Relaxed structures: Mn3Fe2Ni

In Mn3Fe2Ni, every Ni atom was replaced by Pd or Pt. Each began in the structure of Mn3Fe2Ni, and the atoms and the lattice relaxed within its symmetry.

Mn3Fe2Ni (P3m1), spin-polarized, relaxed in PBEsol:
{"group": "P3m1", "cell": {"a": 2.435, "c": 12.017}, "sites": [["Fe", "1a", 0, 0, 0.8334], ["Fe", "1c", "2/3", "1/3", 0.163], ["Mn", "1b", "1/3", "2/3", 0.0014], ["Mn", "1b", "1/3", "2/3", 0.5039], ["Mn", "1c", "2/3", "1/3", 0.6651], ["Ni", "1a", 0, 0, 0.3332]]}

Mn3Fe2Ni (P3m1), spin-polarized, relaxed in HSE06:
{"group": "P3m1", "cell": {"a": 2.773, "c": 13.106}, "sites": [["Fe", "1a", 0, 0, 0.8371], ["Fe", "1c", "2/3", "1/3", 0.1803], ["Mn", "1b", "1/3", "2/3", 0.013], ["Mn", "1b", "1/3", "2/3", 0.4751], ["Mn", "1c", "2/3", "1/3", 0.6696], ["Ni", "1a", 0, 0, 0.325]]}

Mn3Fe2Pd (P3m1), spin-polarized, not the ground state, relaxed in PBEsol (doubtful):
{"group": "P3m1", "cell": {"a": 2.506, "c": 12.264}, "sites": [["Fe", "1a", 0, 0, "5/6"], ["Fe", "1c", "2/3", "1/3", 0.1519], ["Mn", "1b", "1/3", "2/3", 0.5157], ["Mn", "1b", "1/3", "2/3", 0.9966], ["Mn", "1c", "2/3", "1/3", 0.6689], ["Pd", "1a", 0, 0, 0.3335]]}

Mn3Fe2Pd (P3m1), spin-polarized, not the ground state, relaxed in HSE06:
{"group": "P3m1", "cell": {"a": 2.82, "c": 13.425}, "sites": [["Fe", "1a", 0, 0, 0.836], ["Fe", "1c", "2/3", "1/3", 0.17], ["Mn", "1b", "1/3", "2/3", 0.0064], ["Mn", "1b", "1/3", "2/3", 0.4881], ["Mn", "1c", "2/3", "1/3", 0.6723], ["Pd", "1a", 0, 0, 0.3273]]}

Mn3Fe2Pt (P3m1), spin-polarized, not the ground state, relaxed in PBEsol (doubtful):
{"group": "P3m1", "cell": {"a": 2.532, "c": 12.244}, "sites": [["Fe", "1a", 0, 0, 0.8334], ["Fe", "1c", "2/3", "1/3", 0.1513], ["Mn", "1b", "1/3", "2/3", 0.5167], ["Mn", "1b", "1/3", "2/3", 0.9957], ["Mn", "1c", "2/3", "1/3", 0.669], ["Pt", "1a", 0, 0, 0.3338]]}

Mn3Fe2Pt (P3m1), spin-polarized, not the ground state, relaxed in HSE06:
{"group": "P3m1", "cell": {"a": 2.807, "c": 13.479}, "sites": [["Fe", "1a", 0, 0, 0.8357], ["Fe", "1c", "2/3", "1/3", 0.1683], ["Mn", "1b", "1/3", "2/3", 0.0071], ["Mn", "1b", "1/3", "2/3", 0.4885], ["Mn", "1c", "2/3", "1/3", 0.6738], ["Pt", "1a", 0, 0, 0.3266]]}

Mn3Fe2Pd (P3m1), held on the lattice of Mn3Fe2Ni, spin-polarized, relaxed in r2SCAN (doubtful: a control may not isolate what it is meant to, or may not be quite as described):
{"group": "P3m1", "cell": {"a": 2.666, "c": 12.533}, "sites": [["Fe", "1a", 0, 0, 0.8356], ["Fe", "1c", "2/3", "1/3", 0.1638], ["Mn", "1b", "1/3", "2/3", 0.0015], ["Mn", "1b", "1/3", "2/3", 0.5003], ["Mn", "1c", "2/3", "1/3", 0.6692], ["Pd", "1a", 0, 0, 0.3297]]}

Mn3Fe2Pd (P3m1), held on the lattice of Mn3Fe2Ni, spin-polarized, relaxed in PBEsol:
{"group": "P3m1", "cell": {"a": 2.435, "c": 12.016}, "sites": [["Fe", "1a", 0, 0, 0.8338], ["Fe", "1c", "2/3", "1/3", 0.1509], ["Mn", "1b", "1/3", "2/3", 0.5147], ["Mn", "1b", "1/3", "2/3", 0.9975], ["Mn", "1c", "2/3", "1/3", 0.6705], ["Pd", "1a", 0, 0, 0.3326]]}

Mn3Fe2Pd (P3m1), held on the lattice of Mn3Fe2Ni, spin-polarized, relaxed in HSE06:
{"group": "P3m1", "cell": {"a": 2.773, "c": 13.106}, "sites": [["Fe", "1a", 0, 0, 0.8356], ["Fe", "1c", "2/3", "1/3", 0.1685], ["Mn", "1b", "1/3", "2/3", 0.0058], ["Mn", "1b", "1/3", "2/3", 0.4901], ["Mn", "1c", "2/3", "1/3", 0.6725], ["Pd", "1a", 0, 0, 0.3275]]}
